Cu2ScInS3Te (P1)

This crystal was modelled from Cu2In2S3Te (C2) by replacing 50% of the In by Sc in an ordered pattern.

We optimised the atoms and lattice with plane-wave r2SCAN in our DFT code. We then ran the hybrid HSE06 (VASP) on the result. For comparison we relaxed it with PBEsol (our DFT code).

Computing times, on virtual CPUs of a shared AMD EPYC server
Method | k-points | One run
r2SCAN (our DFT code) | 5×5×5 | 2.2 min on 1 CPU
PBEsol (our DFT code) | 5×5×5 | 83 s on 1 CPU
r2SCAN+SOC (our DFT code) | 5×5×5 | 3.2 min on 2 CPUs
HISS (our DFT code) | 4×4×4 | 2.2 min on 2 CPUs
HSE06 (VASP) | 4×4×4 | not given
One run is the wall time to compute the 8-atom cell from scratch, at fixed geometry with those k-points, plus any analysis of its bands, orbitals and charges, which differs between methods. Semilocal runs correct the energies, forces and stresses of HISS (our DFT code) and HSE06 (VASP) for a coarse k-mesh, and a single run's time leaves them out.

Spin-orbit coupling is left out of the properties listed below, though the crystal holds Te. The formation energy's elemental references include the S8 molecule. The HSE06 k-mesh is coarse, which can put its gap about 0.05 eV off.

Property | r2SCAN | HSE06 | PBEsol
Band gap (eV) | 1.27 | 1.96 | 0.81
Formation energy (eV/atom) | −0.886 | n/a | −0.734
Volume per atom (Å³) | 22.60 | n/a | 21.60
Bulk modulus (GPa) | n/a | n/a | 55
Harmonic-mean electron mass (m_e) | 0.340 | 0.322 | 0.247
Harmonic-mean hole mass (m_e) | 0.54 | 0.50 | 0.32

In r2SCAN the gap is direct; the valence edge is mainly Cu d and S p. The hybrid HISS in our DFT code disagrees on the harmonic-mean hole mass, giving 0.88 m_e.

At 0 K, r2SCAN finds no imaginary vibration at the zone centre.

The crystal is triclinic (P1). Its primitive cell in extended XYZ format, in Å:
8
Lattice="6.2041 -2.7632 0.1924 6.3167 3.0146 0.1093 -2.3323 -0.1235 4.9446" pbc="T T T"
S 4.898 -1.664 2.691
S 7.657 1.561 3.807
S 2.451 1.391 1.395
Cu 0.677 0.067 2.069
Cu 9.293 0.077 3.26
Sc 6.172 -0.344 4.338
In 4.385 -0.119 0.828
Te 4.093 1.453 5.041

Sc has 3 S at 2.47 to 2.48 and 1 Te at 2.84 Å; In has 3 S at 2.47 to 2.52 and 1 Te at 2.75 Å; Cu has 3 S at 2.28 to 2.35 and 1 Te at 2.61 to 2.63 Å.